Relaxed structures: HfTaNb

One point defect at a time was put into HfTaNb: Nb vacancy; Hf-on-Nb antisite; Nb-on-Ta antisite. The perfect cell has 27 atoms. Its lattice was held, and the atoms relaxed.

A neutral Nb vacancy in HfTaNb (P3m1), 27-atom cell, relaxed in r2SCAN:
{"group": "R3m", "cell": {"a": 14.238, "c": 8.904}, "sites": [["Hf", "9b", 0.0975, 0.1949, 0.2149], ["Hf", "9b", 0.108, 0.554, 0.5479], ["Hf", "9b", 0.1106, 0.5553, 0.2178], ["Nb", "3a", 0, 0, 0.4402], ["Nb", "3a", 0, 0, 0.7685], ["Nb", "18c", 0.0045, 0.3358, 0.7739], ["Ta", "9b", 0.2194, 0.4387, 0.0296], ["Ta", "9b", 0.2217, 0.4434, 0.3574], ["Ta", "9b", 0.2217, 0.1109, 0.0245]]}

A neutral Nb vacancy in HfTaNb (P3m1), 27-atom cell, relaxed in PBEsol:
{"group": "R3m", "cell": {"a": 14.095, "c": 8.817}, "sites": [["Hf", "9b", 0.0957, 0.1914, 0.8799], ["Hf", "9b", 0.1074, 0.5537, 0.2153], ["Hf", "9b", 0.1108, 0.2216, 0.2176], ["Nb", "3a", 0, 0, 0.1137], ["Nb", "3a", 0, 0, 0.4415], ["Nb", "18c", 0.0033, 0.3355, 0.443], ["Ta", "9b", 0.2196, 0.4392, 0.6956], ["Ta", "9b", 0.2212, 0.4423, 0.0228], ["Ta", "9b", 0.2214, 0.4429, 0.3541]]}

A neutral Hf-on-Nb antisite in HfTaNb (P3m1), 27-atom cell, relaxed in r2SCAN:
{"group": "R3m", "cell": {"a": 14.238, "c": 8.904}, "sites": [["Hf", "3a", 0, 0, 0.0885], ["Hf", "9b", 0.1081, 0.554, 0.8879], ["Hf", "9b", 0.1109, 0.2217, 0.555], ["Hf", "9b", 0.111, 0.2219, 0.8896], ["Nb", "3a", 0, 0, 0.4423], ["Nb", "3a", 0, 0, 0.7511], ["Nb", "18c", 0.0007, 0.3336, 0.441], ["Ta", "9b", 0.219, 0.4379, 0.6952], ["Ta", "9b", 0.2216, 0.4431, 0.0237], ["Ta", "9b", 0.2221, 0.4442, 0.3571]]}

A neutral Hf-on-Nb antisite in HfTaNb (P3m1), 27-atom cell, relaxed in PBEsol:
{"group": "R3m", "cell": {"a": 14.095, "c": 8.817}, "sites": [["Hf", "3a", 0, 0, 0.7586], ["Hf", "9b", 0.108, 0.554, 0.5551], ["Hf", "9b", 0.1107, 0.2213, 0.5564], ["Hf", "9b", 0.1108, 0.2217, 0.2217], ["Nb", "3a", 0, 0, 0.1085], ["Nb", "3a", 0, 0, 0.4207], ["Nb", "18c", 0.0007, 0.3338, 0.1089], ["Ta", "9b", 0.219, 0.438, 0.3598], ["Ta", "9b", 0.2215, 0.443, 0.6894], ["Ta", "9b", 0.222, 0.4441, 0.0218]]}

A neutral Nb-on-Ta antisite in HfTaNb (P3m1), 27-atom cell, relaxed in r2SCAN:
{"group": "R3m", "cell": {"a": 14.238, "c": 8.904}, "sites": [["Hf", "9b", 0.2216, 0.4433, 0.7784], ["Hf", "9b", 0.2217, 0.1109, 0.7773], ["Hf", "9b", 0.222, 0.444, 0.1108], ["Nb", "3a", 0, 0, 0.911], ["Nb", "9b", 0.1106, 0.2211, 0.9931], ["Nb", "9b", 0.1109, 0.5554, 0.3254], ["Nb", "9b", 0.111, 0.2219, 0.3264], ["Ta", "3a", 0, 0, 0.247], ["Ta", "3a", 0, 0, 0.5789], ["Ta", "18c", 0.0004, 0.3337, 0.5804]]}

A neutral Nb-on-Ta antisite in HfTaNb (P3m1), 27-atom cell, relaxed in PBEsol:
{"group": "R3m", "cell": {"a": 14.095, "c": 8.817}, "sites": [["Hf", "9b", 0.2216, 0.1108, 0.7772], ["Hf", "9b", 0.2217, 0.4434, 0.7783], ["Hf", "9b", 0.222, 0.4439, 0.1107], ["Nb", "3a", 0, 0, 0.9099], ["Nb", "9b", 0.1105, 0.2211, 0.9945], ["Nb", "9b", 0.1109, 0.5554, 0.3268], ["Nb", "9b", 0.111, 0.222, 0.3277], ["Ta", "3a", 0, 0, 0.2459], ["Ta", "3a", 0, 0, 0.5775], ["Ta", "18c", 0.0004, 0.3337, 0.5791]]}
